Crystal record: Co2Ag2CuRh (C2/m)

This crystal was modelled from CoAgCu (P2/m; itself made from Cu by substitution) by replacing 50% of the Cu by Ru in an ordered pattern, then replacing Ru by Rh.

Method
The DFT code relaxed the cell in PBEsol, with the DFT code's soft PAW datasets, plane waves to 420 eV, Gaussian smearing of 0.1 eV. That geometry also served for the hybrid HSE06. A copy was also relaxed with the machine-learned potential PET-OMat-S and r2SCAN.

Computing times, on virtual CPUs of a shared AMD EPYC server
Method | k-points | One run
PBEsol | 7×7×7 | 2 min on 2 CPUs
r2SCAN | 7×7×7 | 2.2 min on 2 CPUs
HSE06 | 7×7×7 | 4.1 min on 16 CPUs
HSEsol | 7×7×7 | 4.5 min on 16 CPUs
PET-OMat-S | n/a | under 1 s on 1 CPU
PBEsol+DMFT (w2dynamics) | 8×8×8 | not given
One run is the wall time to compute the 12-atom cell from scratch, at fixed geometry with those k-points, plus any analysis of its bands, orbitals and charges, which differs between methods. DMFT's k-points and times are for primitive cells, which can have fewer atoms, and one run covers its bands and all the iterations of its loop.

HSE06 tends to make a metal's bands too wide and its moments too large, so a GGA is often nearer to measurement. The density of states is a broadened average over interpolated bands, and can be 20% or more from the value at the Fermi level itself. Bulk Co2Ag2CuRh was computed with parallel spins. At its relaxed geometry under PBEsol, the lower of two antiparallel starts ends within 15 meV per magnetic atom, so the true order is left open.

Structure
Monoclinic, C2/m (No. 12), with a = 9.278 Å, b = 5.363 Å, c = 7.857 Å, β = 124.4°
Co 4g (0, 0.222, 0), 4i (0.768, 0, 0.006)
Cu 4i (0.074, 0, 0.323)
Rh 4i (0.548, 0, 0.277)
Ag 8j (0.326, 0.249, 0.337)

Properties
Property | PBEsol | HSE06 | PET-OMat-S | r2SCAN
Formation energy (eV/atom) | 0.299 | n/a | 0.272 | 0.248
Spin moment per atom (μB) | 0.70 | 0.83 | n/a | 0.79
Volume per atom (Å³) | 13.44 | n/a | 14.15 | 14.02
Density of states within 0.4 eV of E_F (states/eV per atom) | 0.97 | 0.29 | n/a | 0.60
Highest phonon at Γ (cm⁻¹) | 262 | n/a | 247 | n/a

It has no band gap in PBEsol, and the states at the Fermi level are mainly Co d. It has none in HSE06 or HSEsol either. Dynamical mean-field theory (PBEsol+DMFT in w2dynamics; U = 7.3 eV and J = 0.88 eV on Co d; U = 4.5 eV and J = 0.67 eV on Rh d) describes the paramagnet at 600 K. Such results depend on U and J. The paramagnet is a metal whose quasiparticles are damped, so its mass enhancement is rough. It has a mass enhancement of 3.6 and unscreened d moments of up to 1.5 μB.

Stability
At 0 K, PBEsol finds no imaginary vibration at the zone centre, though PET-OMat-S finds a vibration that is very soft or unstable. In PBEsol it is unstable against its elements.